Relaxed structures: MgBeSi2P4

In MgBeSi2P4, one Mg atom in 4 was replaced by Cd or Au. All runs used one cell of 32 atoms, in which the atoms and the lattice relaxed.

MgBeSi2P4 (I-4), relaxed in GAM (VASP):
{"group": "I-4", "cell": {"a": 5.363, "c": 10.364}, "sites": [["Be", "2d", 0, 0.5, 0.75], ["Mg", "2a", 0, 0, 0], ["P", "8g", 0.2304, 0.232, 0.6338], ["Si", "2b", 0, 0, 0.5], ["Si", "2c", 0, 0.5, 0.25]]}

Cd substituting for Mg in MgBeSi2P4 (I-4), 1 in 4, relaxed in r2SCAN (VASP):
{"group": "I-4", "cell": {"a": 7.594, "c": 20.824}, "sites": [["Be", "8g", 0.2491, 0.7506, 0.6253], ["Cd", "2a", 0, 0, 0], ["Mg", "2b", 0, 0, 0.5], ["Mg", "2c", 0, 0.5, 0.25], ["Mg", "2d", 0, 0.5, 0.75], ["P", "8g", 0.0024, 0.2314, 0.3168], ["P", "8g", 0.0026, 0.732, 0.567], ["P", "8g", 0.0031, 0.2321, 0.8172], ["P", "8g", 0.0039, 0.7293, 0.0681], ["Si", "4e", 0, 0, 0.2496], ["Si", "4f", 0, 0.5, 0], ["Si", "8g", 0.2497, 0.2501, 0.6251]]}

Cd substituting for Mg in MgBeSi2P4 (I-4), 1 in 4, relaxed in PBEsol (VASP):
{"group": "I-4", "cell": {"a": 7.567, "c": 20.793}, "sites": [["Be", "8g", 0.2491, 0.7505, 0.6253], ["Cd", "2a", 0, 0, 0], ["Mg", "2b", 0, 0, 0.5], ["Mg", "2c", 0, 0.5, 0.25], ["Mg", "2d", 0, 0.5, 0.75], ["P", "8g", 0.0042, 0.2317, 0.3174], ["P", "8g", 0.0045, 0.7321, 0.5675], ["P", "8g", 0.0051, 0.2321, 0.8176], ["P", "8g", 0.0059, 0.7305, 0.0681], ["Si", "4e", 0, 0, 0.2498], ["Si", "4f", 0, 0.5, 0.5], ["Si", "8g", 0.2496, 0.75, 0.875]]}

Cd substituting for Mg in MgBeSi2P4 (I-4), 1 in 4, relaxed in GAM (VASP):
{"group": "I-4", "cell": {"a": 7.595, "c": 20.763}, "sites": [["Be", "8g", 0.2487, 0.7505, 0.6255], ["Cd", "2a", 0, 0, 0], ["Mg", "2b", 0, 0, 0.5], ["Mg", "2c", 0, 0.5, 0.25], ["Mg", "2d", 0, 0.5, 0.75], ["P", "8g", 0.0004, 0.7313, 0.5668], ["P", "8g", 0.0005, 0.2304, 0.3165], ["P", "8g", 0.0007, 0.2315, 0.817], ["P", "8g", 0.0015, 0.7273, 0.0685], ["Si", "4e", 0, 0, 0.2495], ["Si", "4f", 0, 0.5, 0.0001], ["Si", "8g", 0.2494, 0.2497, 0.6253]]}

Au substituting for Mg in MgBeSi2P4 (I-4), 1 in 4, relaxed in r2SCAN (VASP):
{"group": "I-4", "cell": {"a": 7.517, "c": 20.995}, "sites": [["Au", "2a", 0, 0, 0], ["Be", "8g", 0.2496, 0.75, 0.625], ["Mg", "2b", 0, 0, 0.5], ["Mg", "2c", 0, 0.5, 0.25], ["Mg", "2d", 0, 0.5, 0.75], ["P", "8g", 0.0027, 0.7329, 0.5674], ["P", "8g", 0.0027, 0.233, 0.3174], ["P", "8g", 0.0044, 0.2319, 0.8171], ["P", "8g", 0.0061, 0.7362, 0.0663], ["Si", "4e", 0, 0, 0.2502], ["Si", "4f", 0, 0.5, 0.5011], ["Si", "8g", 0.2482, 0.7517, 0.8753]]}

Au substituting for Mg in MgBeSi2P4 (I-4), 1 in 4, relaxed in PBEsol (VASP):
{"group": "I-4", "cell": {"a": 7.489, "c": 20.979}, "sites": [["Au", "2a", 0, 0, 0], ["Be", "8g", 0.2498, 0.7502, 0.6249], ["Mg", "2b", 0, 0, 0.5], ["Mg", "2c", 0, 0.5, 0.25], ["Mg", "2d", 0, 0.5, 0.75], ["P", "8g", 0.0044, 0.2333, 0.318], ["P", "8g", 0.0045, 0.7331, 0.5679], ["P", "8g", 0.0066, 0.2318, 0.8175], ["P", "8g", 0.0082, 0.7376, 0.0662], ["Si", "4e", 0, 0, 0.2504], ["Si", "4f", 0, 0.5, 0.5012], ["Si", "8g", 0.2478, 0.2479, 0.1246]]}

Au substituting for Mg in MgBeSi2P4 (I-4), 1 in 4, relaxed in GAM (VASP):
{"group": "I-4", "cell": {"a": 7.523, "c": 20.915}, "sites": [["Au", "2a", 0, 0, 0], ["Be", "8g", 0.2493, 0.7496, 0.6251], ["Mg", "2b", 0, 0, 0.5], ["Mg", "2c", 0, 0.5, 0.25], ["Mg", "2d", 0, 0.5, 0.75], ["P", "8g", 0.0007, 0.7322, 0.5672], ["P", "8g", 0.0009, 0.2318, 0.3171], ["P", "8g", 0.0019, 0.2314, 0.8169], ["P", "8g", 0.0035, 0.7336, 0.0667], ["Si", "4e", 0, 0, 0.2501], ["Si", "4f", 0, 0.5, 0.501], ["Si", "8g", 0.2489, 0.2489, 0.1249]]}
